Crystal record: Tm2Mn3Rh9As7 (P-6)

The starting structure is that of Pr2Cu9Mn3As7 (P-6), with Pr replaced by Tm, and Cu replaced by Rh.

VASP relaxed the atoms and the lattice in PBE, with PBE PAW potentials (Mn_pv, As, Rh_pv, Tm_3), a 520 eV cutoff, Gaussian smearing of 0.1 eV and 3×3×7 k-points along the computed cell's own vectors. The spins are collinear and spin–orbit coupling is left out, so no moment has an orbital part. An atom's moment is the part within a sphere round it, so the atoms' moments needn't add up to the cell's. In a test, such moments on V to Ni lay typically 0.2 to 0.4 μB from measured ordered moments. In a test, a search of spin orders like the one below ended with antiparallel spins for three in four known antiferromagnets, and with parallel ones for seven in eight ferromagnets.

Computing times, on virtual CPUs of a shared server
Method | k-points | Work | Runs | Total CPU time
PBE (VASP) | 3×3×7 | 1 cell of 21 atoms, relaxed | 4 | 2.1 h
A total includes any relaxation, mostly from another method's geometry, and further runs for band edges, spin states, other properties or references, whose cells and meshes can differ.

The 4f electrons of Tm are frozen in the core, as in Tm³⁺, so no computed moment includes theirs. By Hund's rules the free ion has 7 μB, from spin and orbit together, and a crystal's field can lower that. The PBE formation energy is against the pure elements, each relaxed by the same method, and has no fitted corrections. In a test on known compounds, such values lay typically 0.05 eV per atom from measured enthalpies, and over 0.18 in one case of ten. It doesn't show whether the crystal is stable against other compounds.

The crystal is hexagonal, P-6 (No. 174), with a = 10.014 Å, c = 3.850 Å. These and the sites are of the conventional cell, and the computed one has 21 atoms.

Element | Site | Position | Spin moment in PBE, without the 4f electrons of Tm (μB)
Mn | 3k | 0.1043, 0.5649, 1/2 | 3.52
As | 3j | 0.4508, 0.0851, 0 | −0.03
As | 3k | 0.2102, 0.2556, 1/2 | −0.03
As | 1c | 1/3, 2/3, 0 | −0.10
Rh | 3j | 0.4039, 0.3023, 0 | 0.04
Rh | 3j | 0.1745, 0.3937, 0 | 0.01
Rh | 3k | 0.2774, 0.0541, 1/2 | 0.00
Tm | 1a | 0, 0, 0 | −0.07
Tm | 1f | 2/3, 1/3, 1/2 | −0.04

Property | Method and value
Net spin moment of the 21-atom cell, without the 4f electrons of Tm | PBE gives 10.39 μB
Formation energy | PBE gives −0.647 eV/atom
Volume | PBE gives 15.92 Å³ per atom

In PBE the state given has parallel spins, and no gap or one of under 0.1 eV. Its spins started with sizes of 4 μB on Mn. The crystal was first relaxed from a start with parallel spins, and one other pattern of signs was then tried at that geometry. The first state is the one given. The other had antiparallel spins that don't cancel, with a net moment of 3.23 μB for this cell, and lay 94 meV per atom of Mn above it. An order that wasn't tried may lie lower. The relaxation kept the symmetry of the atoms and their starting spins. Any distortions of under 0.02 Å were then averaged out.